Relaxed structures: CaLaCo2O6

In CaLaCo2O6, every Co atom was replaced by Mn or Ni. Each began in the structure of CaLaCo2O6, and the atoms and the lattice relaxed within its symmetry.

CaLaCo2O6 (Fm-3m), spin-polarized, unstable to distortion according to a learned potential, relaxed in PBEsol (VASP):
{"group": "Fm-3m", "cell": {"a": 7.485}, "sites": [["Ca", "4b", 0, 0, 0.5], ["Co", "8c", 0.25, 0.25, 0.25], ["La", "4a", 0, 0, 0], ["O", "24d", 0, 0.25, 0.25]]}
